Computed properties of W5Ti3 (R32)

This crystal was built from W5Mo3 (R32; itself made from W by substitution) by replacing Mo by Ti.

PBEsol: plane-wave DFT, gave the structure
PET-OMat-S: machine-learned potential, relaxed for itself

Computing times, on virtual CPUs of a shared Intel Xeon (Granite Rapids) server
Method | k-points | One run
PBEsol | 7×7×7 | 1.8 min on 1 CPU
r2SCAN | 7×7×7 | 45 s on 1 CPU
PET-OMat-S | n/a | under 1 s on 1 CPU
One run is the wall time to compute the 8-atom cell from scratch, at fixed geometry with those k-points, plus any analysis of its bands, orbitals and charges, which differs between methods.

The resistivity is only the part that phonons cause in a perfect, ordered crystal, by the Boltzmann equation with harmonic phonons and no thermal expansion. In tests, half of 39 compounds measured 1.2 to 2 times PBEsol's, in part from their defects. A third measured more, carbides often several times as much, and a few somewhat less. Spin-orbit coupling is left out, and can matter with W: in tests with Ta, W, Re, Ir and Pt, leaving it out put the resistivity 4 to 36% low. With a mean free path under about 3 nm a real metal's resistivity begins to saturate. That is left out, and may be why PBEsol puts titanium's and vanadium's about 25% high. The mean over directions is the inverse of the mean conductivity, and is near a polycrystal's value.

The crystal is trigonal (R32). Its primitive cell in JSON:
{"lattice_angstrom": [[3.5271, 2.0364, 2.9437], [-3.5271, 2.0364, 2.9437], [0.0, -4.0728, 2.9437]], "species": ["Ti", "Ti", "Ti", "W", "W", "W", "W", "W"], "fractional": [[0.5, 0.7547, 0.2453], [0.7547, 0.2453, 0.5], [0.2453, 0.5, 0.7547], [0.0, 0.7465, 0.2535], [0.7465, 0.2535, 0.0], [0.2535, 0.0, 0.7465], [0.7505, 0.7505, 0.7505], [0.2495, 0.2495, 0.2495]]}

Method | Formation energy (eV/atom) | Volume per atom (Å³) | Resistivity from phonons at 300 K (mean over directions), in μΩ cm | Bulk modulus (GPa)
PBEsol | 0.055 | 15.86 | 138.4 | 232
PET-OMat-S | 0.043 | 16.37 | n/a | 215

It has no band gap in PBEsol, and the states at the Fermi level are mainly W d and Ti d.

At 0 K, PBEsol finds no imaginary vibration in a supercell of 64 atoms. In PBEsol it is unstable against its elements.